Relaxed structures: NbCo4Al

In NbCo4Al, every Al atom was replaced by Ga or Ag. Each began in the structure of NbCo4Al, and the atoms and the lattice relaxed within its symmetry.

NbCo4Al (F-43m), relaxed in PBEsol (our DFT code):
{"group": "F-43m", "cell": {"a": 6.562}, "sites": [["Al", "4c", 0.25, 0.25, 0.25], ["Co", "16e", 0.1239, 0.1239, 0.6239], ["Nb", "4a", 0, 0, 0]]}

NbCo4Al (F-43m), relaxed in rMS-RPBEl (VASP):
{"group": "F-43m", "cell": {"a": 6.587}, "sites": [["Al", "4d", 0.25, 0.25, 0.75], ["Co", "16e", 0.1239, 0.1239, 0.3761], ["Nb", "4a", 0, 0, 0]]}

NbCo4Al (F-43m), relaxed in vdW-DF (SIESTA):
{"group": "F-43m", "cell": {"a": 6.726}, "sites": [["Al", "4c", 0.25, 0.25, 0.25], ["Co", "16e", 0.1239, 0.1239, 0.6239], ["Nb", "4a", 0, 0, 0]]}

NbCo4Ga (F-43m), relaxed in r2SCAN (our DFT code):
{"group": "F-43m", "cell": {"a": 6.579}, "sites": [["Co", "16e", 0.1238, 0.1238, 0.3762], ["Ga", "4d", 0.25, 0.25, 0.75], ["Nb", "4a", 0, 0, 0]]}

NbCo4Ga (F-43m), relaxed in HSE06 (our DFT code):
{"group": "F-43m", "cell": {"a": 6.552}, "sites": [["Co", "16e", 0.1234, 0.1234, 0.3766], ["Ga", "4d", 0.25, 0.25, 0.75], ["Nb", "4a", 0, 0, 0]]}

NbCo4Ag (F-43m), spin-polarized, relaxed in rMS-RPBEl (VASP) (doubtful):
{"group": "F-43m", "cell": {"a": 6.728}, "sites": [["Ag", "4d", 0.25, 0.25, 0.75], ["Co", "16e", 0.1262, 0.1262, 0.3738], ["Nb", "4a", 0, 0, 0]]}

NbCo4Ag (F-43m), spin-polarized, relaxed in HSE06 (our DFT code) (doubtful):
{"group": "F-43m", "cell": {"a": 6.921}, "sites": [["Ag", "4c", 0.25, 0.25, 0.25], ["Co", "16e", 0.1285, 0.1285, 0.6285], ["Nb", "4a", 0, 0, 0]]}

NbCo4Ag (F-43m), spin-polarized, relaxed in vdW-DF (SIESTA) (doubtful):
{"group": "F-43m", "cell": {"a": 6.85}, "sites": [["Ag", "4c", 0.25, 0.25, 0.25], ["Co", "16e", 0.1251, 0.1251, 0.6251], ["Nb", "4a", 0, 0, 0]]}
